Relaxed structures: SrTiO3

The amount of In in SrTiO3 was varied, by putting it in place of one Ti atom in cells of 35 and 20 atoms. In each cell the atoms and the lattice relaxed.

In substituting for Ti in SrTiO3 (Pm-3m), 14.3% In, relaxed in PBEsol (Quantum ESPRESSO):
{"group": "R-3", "cell": {"a": 14.7, "c": 6.807}, "sites": [["In", "3a", 0, 0, 0], ["O", "9d", 0, 0.5, 0.5], ["O", "18f", 0.0202, 0.896, 0.8209], ["O", "18f", 0.0217, 0.4009, 0.8378], ["O", "18f", 0.0739, 0.218, 0.5008], ["Sr", "3b", 0, 0, 0.5], ["Sr", "18f", 0.0482, 0.8081, 0.1681], ["Ti", "18f", 0.0483, 0.8091, 0.6651]]}
